Relaxed structures: KBr

In KBr, a fraction x of the Br atoms was replaced by H. Every composition used one cell of 8 atoms with 4 of these sites, and the atoms and the lattice relaxed.

KBr (Fm-3m), relaxed in PBEsol (VASP):
{"group": "Fm-3m", "cell": {"a": 6.557}, "sites": [["Br", "4b", 0, 0, 0.5], ["K", "4a", 0, 0, 0]]}

KBr (Fm-3m), relaxed in MS2 (GPAW):
{"group": "Fm-3m", "cell": {"a": 6.598}, "sites": [["Br", "4b", 0, 0, 0.5], ["K", "4a", 0, 0, 0]]}

K4HBr3 (Pm-3m), unstable to distortion according to a learned potential, relaxed in PBE (SIESTA):
{"group": "Pm-3m", "cell": {"a": 6.579}, "sites": [["Br", "3d", 0, 0, 0.5], ["H", "1b", 0.5, 0.5, 0.5], ["K", "1a", 0, 0, 0], ["K", "3c", 0, 0.5, 0.5]]}

K2HBr (P4/mmm), relaxed in PBEsol (VASP):
{"group": "P4/mmm", "cell": {"a": 4.449, "c": 6.294}, "sites": [["Br", "1c", 0.5, 0.5, 0], ["H", "1b", 0, 0, 0.5], ["K", "1a", 0, 0, 0], ["K", "1d", 0.5, 0.5, 0.5]]}

K2HBr (P4/mmm), relaxed in PBE (SIESTA):
{"group": "P4/mmm", "cell": {"a": 4.536, "c": 6.414}, "sites": [["Br", "1c", 0.5, 0.5, 0], ["H", "1b", 0, 0, 0.5], ["K", "1a", 0, 0, 0], ["K", "1d", 0.5, 0.5, 0.5]]}

K4H3Br (Pm-3m), relaxed in PBE (Quantum ESPRESSO):
{"group": "Pm-3m", "cell": {"a": 6.161}, "sites": [["Br", "1a", 0, 0, 0], ["H", "3c", 0, 0.5, 0.5], ["K", "1b", 0.5, 0.5, 0.5], ["K", "3d", 0, 0, 0.5]]}
